Relaxed structures: LiC2H3O5

In LiC2H3O5, one O atom in 20 (site 4 of 5) was replaced by N or S. All runs used one cell of 44 atoms, in which the atoms and the lattice relaxed.

LiC2H3O5 (P1), relaxed in PBEsol:
44
Lattice="3.974 1.0023 6.0015 -5.8985 5.1113 -0.0251 -3.8433 -3.8254 5.905" pbc="T T T"
O -5.317 3.499 1.102
O -3.659 0.693 2.127
O -0.23 0.622 2.157
C -5.077 3.639 2.317
H -4.009 1.634 2.547
H -0.58 1.563 2.578
C 0.356 -0.164 3.021
C -3.073 -0.093 2.991
O -1.041 2.746 3.101
O -4.47 2.817 3.071
O -2.892 0.126 4.178
O 0.537 0.055 4.209
H -2.131 -2.451 4.733
H -4.6 2.589 4.738
H -1.171 2.519 4.769
O -8.052 2.325 5.646
O 2.234 2.112 5.737
O -1.195 2.183 5.707
O -4.624 2.254 5.676
Li -6.348 1.211 5.922
Li 3.939 0.998 6.013
Li -2.919 1.14 5.953
Li 0.51 1.069 5.983
H -2.166 -1.953 6.222
H -5.595 -1.882 6.191
H -4.636 3.087 6.227
H -1.207 3.016 6.257
O -5.731 -0.397 7.037
O -2.302 -0.468 7.068
O 1.127 -0.539 7.098
O -6.543 1.837 8.067
O -3.114 1.767 8.098
C 1.366 -0.399 8.313
C -5.492 -0.257 8.252
C -2.063 -0.328 8.282
H -0.994 -2.333 8.513
H -3.464 2.707 8.519
C -5.957 1.051 8.932
O -1.455 -1.15 9.036
C -2.528 0.98 8.962
O -3.925 3.89 9.042
O -2.347 1.199 10.149
O -5.776 1.27 10.119
H -1.586 -1.378 10.704

LiC2H3O5 (P1), relaxed in r2SCAN:
44
Lattice="3.9047 0.9674 6.0371 -5.8733 5.1722 -0.0136 -3.7246 -3.7396 5.9137" pbc="T T T"
O -5.288 3.586 1.127
O -3.602 0.76 2.134
O -0.226 0.644 2.168
C -5.05 3.718 2.339
H -3.938 1.661 2.545
H -0.562 1.544 2.579
C 0.347 -0.151 3.037
C -3.029 -0.035 3.003
O -1.063 2.789 3.119
O -4.439 2.905 3.085
O 0.506 0.069 4.22
O -2.87 0.185 4.186
H -2.047 -2.392 4.762
H -1.169 2.548 4.817
H -4.544 2.664 4.783
O -1.183 2.208 5.737
O -4.559 2.324 5.703
O -7.935 2.441 5.669
O 2.192 2.092 5.772
Li -6.274 1.277 5.942
Li 0.477 1.044 6.011
Li -2.898 1.161 5.977
Li -2.02 6.1 6.032
H -2.082 -1.921 6.235
H -5.458 -1.805 6.201
H -1.204 3.019 6.29
H -4.58 3.135 6.256
O 1.114 -0.503 7.143
O -2.261 -0.386 7.109
O -5.637 -0.27 7.075
O -3.073 1.844 8.137
O -6.449 1.96 8.102
C -2.023 -0.254 8.322
C -5.399 -0.138 8.287
C 1.353 -0.371 8.356
H -0.911 -2.312 8.527
H -3.409 2.744 8.548
C -2.5 1.049 9.006
C -5.875 1.165 8.972
O -1.412 -1.067 9.067
O -3.91 3.989 9.088
O -2.341 1.269 10.189
O -5.717 1.385 10.155
H -1.518 -1.308 10.765

N substituting for O (site 4 of 5) in LiC2H3O5 (P1), 1 in 20, spin-polarized, relaxed in PBEsol:
44
Lattice="3.9681 0.9785 5.993 -5.912 5.1633 -0.0391 -3.8263 -3.8503 5.9083" pbc="T T T"
O -5.297 3.522 1.075
O -0.203 0.583 2.146
O -3.641 0.701 2.11
C -5.065 3.652 2.292
H -3.995 1.636 2.526
H -0.554 1.5 2.557
C 0.376 -0.207 3.017
C -3.081 -0.094 2.985
O -1.077 2.713 3.068
O -4.471 2.826 3.051
O 0.534 0.011 4.205
O -2.904 0.127 4.172
H -4.605 2.603 4.725
H -2.123 -2.451 4.752
H -1.184 2.512 4.752
O -8.055 2.37 5.647
O 2.241 2.047 5.708
O -1.195 2.179 5.69
O -4.62 2.276 5.666
Li -2.933 1.148 5.929
Li -1.96 6.102 5.939
Li 0.497 1.038 5.976
Li -6.35 1.253 5.957
H -2.172 -1.965 6.244
H -5.555 -1.938 6.157
H -1.201 3.016 6.236
H -4.635 3.113 6.211
O -5.704 -0.452 6.987
O 1.127 -0.566 7.084
O -2.326 -0.455 7.073
O -6.516 1.795 8.048
O -3.138 1.802 8.092
C -5.477 -0.329 8.2
C 1.349 -0.428 8.302
C -2.079 -0.272 8.304
H -3.505 2.755 8.507
H -1.036 -2.019 8.681
C -5.957 1.042 8.897
C -2.547 1.023 8.953
O -3.96 3.913 9.023
N -1.455 -1.105 9.083
O -5.736 1.195 10.094
O -2.356 1.25 10.142
H -1.599 -1.464 10.654
